Relaxed structures: Hf2Zr3N5

In Hf2Zr3N5, one N atom in 15 (next to 3 Hf and 3 Zr) was replaced by C or As. All runs used one cell of 30 atoms, in which the atoms and the lattice relaxed.

Hf2Zr3N5 (C2/m), relaxed in PBE:
{"group": "C2/m", "cell": {"a": 5.6, "b": 3.235, "c": 13.359, "beta": 98.09}, "sites": [["Hf", "4i", 0.2, 0, 0.5998], ["N", "2d", 0, 0.5, 0.5], ["N", "4i", 0.1015, 0, 0.3045], ["N", "4i", 0.2001, 0.5, 0.1004], ["Zr", "2a", 0, 0, 0], ["Zr", "4i", 0.0997, 0.5, 0.799]]}

C substituting for N (next to 3 Hf and 3 Zr) in Hf2Zr3N5 (C2/m), 1 in 15, relaxed in PBE:
30
Lattice="-4.86 2.8071 -0.0007 4.859 2.8053 0.0014 -1.6226 -0.9368 -13.2507" pbc="T T T"
Zr -3.243 1.869 -13.225
N -0.007 0.002 -11.92
N -1.619 2.807 -11.918
N 1.617 2.799 -11.92
Zr -1.621 0.932 -10.589
Zr 1.616 0.936 -10.588
Zr -0.003 3.74 -10.588
N -3.245 1.869 -9.219
N 0.001 1.867 -9.217
N 3.237 1.873 -9.216
Hf -1.622 2.806 -7.973
Hf -0.002 -0.001 -7.949
Hf 1.618 2.804 -7.948
N -1.621 0.938 -6.644
N -3.239 3.74 -6.644
N -0.005 3.739 -6.644
Hf -3.22 1.883 -5.301
Hf -0.023 1.883 -5.297
Hf -1.621 4.652 -5.297
N -4.86 2.806 -4.036
C -1.621 2.806 -4.017
N 1.618 2.806 -4.035
Zr -1.622 0.96 -2.665
Zr -3.22 3.729 -2.665
Zr -0.022 3.729 -2.662
N -3.236 1.874 -1.315
N -0.006 1.874 -1.316
N -1.621 4.671 -1.316
Zr 0 0 0
Zr 1.62 2.806 0

As substituting for N (next to 3 Hf and 3 Zr) in Hf2Zr3N5 (C2/m), 1 in 15, relaxed in PBE:
30
Lattice="-4.9217 2.8431 -0.0015 4.9204 2.8408 0.0029 -1.6461 -0.9504 -13.4314" pbc="T T T"
Zr -3.288 1.891 -13.425
Zr -0.006 1.892 -13.333
Zr 3.275 1.891 -13.331
N -1.649 2.838 -12.051
N -4.923 2.838 -12.047
N 1.634 2.843 -12.044
Zr -1.65 0.952 -10.734
Zr -3.283 3.78 -10.734
Zr -0.003 3.788 -10.732
N -3.284 1.894 -9.374
N -0.006 1.893 -9.379
N -1.646 4.733 -9.379
Hf -4.925 2.841 -8.143
Hf -1.644 2.84 -8.075
Hf 1.636 2.84 -8.14
N -1.645 0.989 -6.826
N -3.248 3.766 -6.826
N -0.039 3.767 -6.825
Hf -3.446 1.8 -5.503
Hf 0.152 1.799 -5.511
Hf 3.274 2.074 -5.509
N -4.923 2.839 -4.11
N 1.636 2.842 -4.107
As -1.643 2.841 -4.047
Zr -1.638 0.754 -2.569
Zr 1.474 1.046 -2.568
Zr 0.167 3.886 -2.569
N -3.242 1.918 -1.236
N -0.04 1.919 -1.234
N -1.641 4.691 -1.234
